Relaxed structures: SnSi5

The amount of In in SnSi5 was varied, by putting it in place of one Sn atom in cells of 36 and 24 atoms. In each cell the atoms and the lattice relaxed.

In substituting for Sn in SnSi5 (C2/m), 16.7% In, relaxed in LDA (VASP):
36
Lattice="6.5872 5.8571 -0.0235 -6.5872 5.8571 0.0235 -4.827 0 10.1704" pbc="T T T"
Si 2.957 3.89 0.53
Si 2.957 7.824 0.53
Si -3.649 5.857 0.567
Si 0.666 3.911 1.015
Si -5.941 5.857 1.029
Si 0.666 7.803 1.015
Si 0.183 1.957 2.298
Si 0.191 5.857 2.295
Si 0.183 9.757 2.298
Sn -2.354 1.985 2.745
In -2.312 5.857 2.692
Sn -2.354 9.73 2.745
Si 3.521 5.857 4.132
Si -3.095 3.952 4.156
Si -3.095 7.762 4.156
Si -5.395 3.899 4.495
Si 1.209 5.857 4.453
Si -5.395 7.815 4.495
Si 0.552 3.913 5.678
Si -6.027 5.857 5.708
Si 0.552 7.802 5.678
Si -1.763 3.911 6.008
Si -8.336 5.857 6.048
Si -1.763 7.803 6.008
Sn -2.478 1.96 7.437
Sn -2.474 5.857 7.446
Sn -2.478 9.755 7.437
Si -5.016 1.955 7.87
Si -5.007 5.857 7.872
Si -5.016 9.76 7.87
Si 1.104 5.857 9.136
Si -5.472 3.909 9.165
Si -5.472 7.805 9.165
Si -7.772 3.92 9.636
Si -1.188 5.857 9.625
Si -7.772 7.794 9.636

In substituting for Sn in SnSi5 (C2/m), 25% In, relaxed in LDA (VASP):
24
Lattice="6.6033 -1.9488 -0.032 0.0014 -7.7906 0.0025 -1.7499 -1.9442 -10.1301" pbc="T T T"
Si 1.201 -9.746 -9.599
Si 1.21 -5.831 -9.606
Si -1.084 -5.845 -9.113
Si -1.084 -1.939 -9.124
Si 5.045 -9.739 -7.87
Si 5.03 -5.838 -7.869
In 2.541 -9.727 -7.465
Sn 2.49 -5.844 -7.407
Si 1.751 -7.823 -5.992
Si 1.738 -3.853 -6.018
Si -0.551 -7.782 -5.675
Si -0.565 -3.9 -5.667
Si 5.397 -7.794 -4.483
Si 5.4 -3.89 -4.497
Si 3.083 -3.903 -4.172
Si 3.087 -7.787 -4.139
Sn 2.359 -5.833 -2.721
Sn 2.352 -1.961 -2.737
Si -0.18 -5.84 -2.292
Si -0.187 -1.95 -2.298
Si 5.958 -9.739 -1.037
Si 5.953 -5.843 -1.03
Si 3.661 -1.942 -0.564
Si 3.653 -5.853 -0.54
